Relaxed structures: CuZr2

In CuZr2, every Cu atom was replaced by Zn, Ag or Au. Each began in the structure of CuZr2, and the atoms and the lattice relaxed within its symmetry.

CuZr2 (I4/mmm), relaxed in r2SCAN (VASP):
{"group": "I4/mmm", "cell": {"a": 3.217, "c": 11.201}, "sites": [["Cu", "2a", 0, 0, 0], ["Zr", "4e", 0, 0, 0.3462]]}

CuZr2 (I4/mmm), relaxed in revTPSS (VASP):
{"group": "I4/mmm", "cell": {"a": 3.198, "c": 11.058}, "sites": [["Cu", "2a", 0, 0, 0], ["Zr", "4e", 0, 0, 0.3467]]}

CuZr2 (I4/mmm), relaxed in RPBE (SIESTA):
{"group": "I4/mmm", "cell": {"a": 3.255, "c": 11.308}, "sites": [["Cu", "2a", 0, 0, 0], ["Zr", "4e", 0, 0, 0.3451]]}

ZnZr2 (I4/mmm), relaxed in RPBE (SIESTA):
{"group": "I4/mmm", "cell": {"a": 3.321, "c": 11.403}, "sites": [["Zn", "2a", 0, 0, 0], ["Zr", "4e", 0, 0, 0.3425]]}

AuZr2 (I4/mmm), relaxed in r2SCAN (VASP):
{"group": "I4/mmm", "cell": {"a": 3.296, "c": 11.675}, "sites": [["Au", "2a", 0, 0, 0], ["Zr", "4e", 0, 0, 0.3402]]}

AuZr2 (I4/mmm), relaxed in revTPSS (VASP):
{"group": "I4/mmm", "cell": {"a": 3.279, "c": 11.559}, "sites": [["Au", "2a", 0, 0, 0], ["Zr", "4e", 0, 0, 0.3404]]}

AuZr2 (I4/mmm), relaxed in RPBE (SIESTA):
{"group": "I4/mmm", "cell": {"a": 3.334, "c": 11.748}, "sites": [["Au", "2a", 0, 0, 0], ["Zr", "4e", 0, 0, 0.3392]]}

AuZr2 (I4/mmm), held on the lattice of CuZr2, relaxed in r2SCAN (VASP):
{"group": "I4/mmm", "cell": {"a": 3.217, "c": 11.201}, "sites": [["Au", "2a", 0, 0, 0], ["Zr", "4e", 0, 0, 0.3398]]}

AuZr2 (I4/mmm), held on the lattice of CuZr2, relaxed in PBEsol (VASP):
{"group": "I4/mmm", "cell": {"a": 3.188, "c": 11.051}, "sites": [["Au", "2a", 0, 0, 0], ["Zr", "4e", 0, 0, 0.3398]]}

AuZr2 (I4/mmm), held on the lattice of CuZr2, relaxed in RPBE (SIESTA):
{"group": "I4/mmm", "cell": {"a": 3.255, "c": 11.308}, "sites": [["Au", "2a", 0, 0, 0], ["Zr", "4e", 0, 0, 0.3391]]}
